Relaxed structures: In2GaN3

One point defect at a time was put into In2GaN3: In-on-Ga antisite; In vacancy (site 2 of 2). The perfect cell has 36 atoms. Its lattice was held, and the atoms relaxed.

A neutral In-on-Ga antisite in In2GaN3 (P31m), 36-atom cell, relaxed in r2SCAN (VASP):
{"group": "R3", "cell": {"a": 10.277, "c": 16.694}, "sites": [["Ga", "3a", 0, 0, 0.0015], ["Ga", "3a", 0, 0, 0.334], ["Ga", "9b", 0.0037, 0.6688, 0.0009], ["In", "3a", 0, 0, 0.667], ["In", "9b", 0.0019, 0.3335, 0], ["In", "9b", 0.2177, 0.7733, 0.503], ["In", "9b", 0.2188, 0.7741, 0.1648], ["In", "9b", 0.2193, 0.7724, 0.8337], ["N", "3a", 0, 0, 0.1177], ["N", "3a", 0, 0, 0.4509], ["N", "3a", 0, 0, 0.7936], ["N", "9b", 0.0003, 0.6678, 0.7834], ["N", "9b", 0.0005, 0.332, 0.7954], ["N", "9b", 0.2052, 0.7685, 0.2939], ["N", "9b", 0.2126, 0.7601, 0.6327], ["N", "9b", 0.2131, 0.1181, 0.2974]]}

A neutral In-on-Ga antisite in In2GaN3 (P31m), 36-atom cell, relaxed in PBEsol (VASP):
{"group": "R3", "cell": {"a": 10.245, "c": 16.658}, "sites": [["Ga", "3a", 0, 0, 0.0013], ["Ga", "3a", 0, 0, 0.334], ["Ga", "9b", 0.0037, 0.6689, 0.0008], ["In", "3a", 0, 0, 0.6671], ["In", "9b", 0.0018, 0.3334, 0], ["In", "9b", 0.2177, 0.7734, 0.5031], ["In", "9b", 0.2188, 0.7741, 0.165], ["In", "9b", 0.2194, 0.7724, 0.8338], ["N", "3a", 0, 0, 0.1176], ["N", "3a", 0, 0, 0.4508], ["N", "3a", 0, 0, 0.7936], ["N", "9b", 0.0003, 0.6678, 0.7833], ["N", "9b", 0.0005, 0.3321, 0.7952], ["N", "9b", 0.2051, 0.7685, 0.2939], ["N", "9b", 0.2126, 0.7601, 0.6326], ["N", "9b", 0.213, 0.1181, 0.2974]]}

A neutral In vacancy (site 2 of 2) in In2GaN3 (P31m), 36-atom cell, spin-polarized, relaxed in r2SCAN (VASP):
{"group": "R3m", "cell": {"a": 10.277, "c": 16.694}, "sites": [["Ga", "18c", 0.0011, 0.332, 0.3347], ["In", "3a", 0, 0, 0.331], ["In", "3a", 0, 0, 0.666], ["In", "9b", 0.2163, 0.4326, 0.8324], ["In", "9b", 0.22, 0.44, 0.1672], ["In", "9b", 0.2204, 0.4408, 0.5015], ["N", "3a", 0, 0, 0.1501], ["N", "3a", 0, 0, 0.4608], ["N", "3a", 0, 0, 0.7955], ["N", "9b", 0.1971, 0.3941, 0.6268], ["N", "9b", 0.2127, 0.4254, 0.9638], ["N", "9b", 0.2137, 0.4273, 0.2973], ["N", "18c", 0.0008, 0.3323, 0.4503]]}

A neutral In vacancy (site 2 of 2) in In2GaN3 (P31m), 36-atom cell, spin-polarized, relaxed in PBEsol (VASP):
{"group": "R3m", "cell": {"a": 10.245, "c": 16.658}, "sites": [["Ga", "18c", 0.0004, 0.3344, 0.0012], ["In", "3a", 0, 0, 0.328], ["In", "3a", 0, 0, 0.6654], ["In", "9b", 0.2169, 0.4338, 0.8329], ["In", "9b", 0.2203, 0.4406, 0.1667], ["In", "9b", 0.2204, 0.4408, 0.502], ["N", "3a", 0, 0, 0.1568], ["N", "3a", 0, 0, 0.4589], ["N", "3a", 0, 0, 0.795], ["N", "9b", 0.1965, 0.3929, 0.6264], ["N", "9b", 0.2116, 0.4232, 0.9646], ["N", "9b", 0.2137, 0.4274, 0.2968], ["N", "18c", 0.0005, 0.3349, 0.1168]]}
